Relaxed structures: AlGaN2

Films of AlGaN2 with (11-20) faces were cut to different thicknesses. Each has the bulk's composition, and bare surfaces. The in-plane lattice was held at the bulk's, and all atoms relaxed.

The (11-20) surface of AlGaN2 (P3m1), 4.7 Å film, relaxed in r2SCAN (VASP):
24
Lattice="10.1861 0 0 0 5.449 0 0 0 16.1468" pbc="T T F"
N 0.661 2.689 6.439
N 5.778 2.718 6.548
N 8.244 4.54 6.535
N 3.291 4.579 6.461
Ga 2.49 2.917 6.632
Ga 10.074 4.372 6.636
Al 7.544 2.882 6.687
Al 5.056 4.362 6.682
Ga 2.629 0.021 8.073
Al 7.656 0.018 8.073
Ga 0.038 1.802 8.073
N 3.259 1.837 8.073
Al 5.16 1.795 8.073
N 8.251 1.813 8.073
N 0.67 5.439 8.073
N 5.749 5.442 8.073
Ga 2.49 2.917 9.515
Al 7.544 2.882 9.46
Al 5.056 4.362 9.465
Ga 10.074 4.372 9.51
N 5.778 2.718 9.598
N 8.244 4.54 9.612
N 0.661 2.689 9.708
N 3.291 4.579 9.686

The (11-20) surface of AlGaN2 (P3m1), 6.3 Å film, relaxed in r2SCAN (VASP):
32
Lattice="10.1861 0 0 0 5.449 0 0 0 17.7202" pbc="T T F"
N 0.664 2.701 6.436
N 3.286 4.562 6.458
N 5.776 2.737 6.569
N 8.25 4.528 6.555
Ga 2.486 2.906 6.676
Al 7.534 2.891 6.741
Al 5.041 4.362 6.738
Ga 10.073 4.371 6.678
Ga 2.604 0.023 7.989
Al 7.641 0.021 8.023
Ga 0.008 1.801 7.996
Al 5.148 1.79 8.016
N 3.257 1.832 8.062
N 8.23 1.815 8.078
N 0.655 5.441 8.062
N 5.741 5.443 8.077
N 5.741 2.718 9.644
N 8.23 4.54 9.642
N 0.655 2.716 9.658
Ga 2.604 2.748 9.731
Al 7.641 2.746 9.697
Ga 0.008 4.525 9.724
Al 5.148 4.514 9.704
N 3.257 4.556 9.658
Ga 2.486 0.182 11.045
Al 7.534 0.167 10.979
Al 5.041 1.638 10.982
Ga 10.073 1.647 11.042
N 5.776 0.013 11.151
N 8.25 1.803 11.165
N 3.286 1.837 11.263
N 0.664 5.426 11.284

The (11-20) surface of AlGaN2 (P3m1), 7.9 Å film, relaxed in r2SCAN (VASP):
40
Lattice="10.1861 0 0 0 5.449 0 0 0 19.2936" pbc="T T F"
N 0.658 2.699 6.428
N 3.286 4.566 6.453
N 5.773 2.736 6.578
N 8.242 4.528 6.56
Ga 2.481 2.911 6.652
Al 7.53 2.887 6.738
Al 5.041 4.364 6.73
Ga 10.067 4.37 6.658
Ga 2.609 0.014 8.008
Al 7.639 0.014 8.047
Ga 0.011 1.807 8.01
N 3.253 1.826 8.045
Al 5.146 1.799 8.044
N 0.655 5.446 8.044
N 5.739 0.001 8.078
N 8.231 1.807 8.079
N 0.631 2.706 9.647
Ga 2.593 2.739 9.647
N 5.729 2.702 9.647
Al 7.634 2.729 9.647
Al 5.15 4.527 9.647
Ga 10.173 4.537 9.647
N 3.251 4.566 9.647
N 8.199 4.554 9.647
N 5.739 0.001 11.216
Al 7.639 0.014 11.246
N 3.253 1.826 11.249
Al 5.146 1.799 11.249
N 8.231 1.807 11.215
N 0.655 5.446 11.249
Ga 2.609 0.014 11.285
Ga 0.011 1.807 11.284
Ga 2.481 2.911 12.642
Al 7.53 2.887 12.555
Al 5.041 4.364 12.563
Ga 10.067 4.37 12.636
N 5.773 2.736 12.716
N 8.242 4.528 12.733
N 3.286 4.566 12.84
N 0.658 2.699 12.865
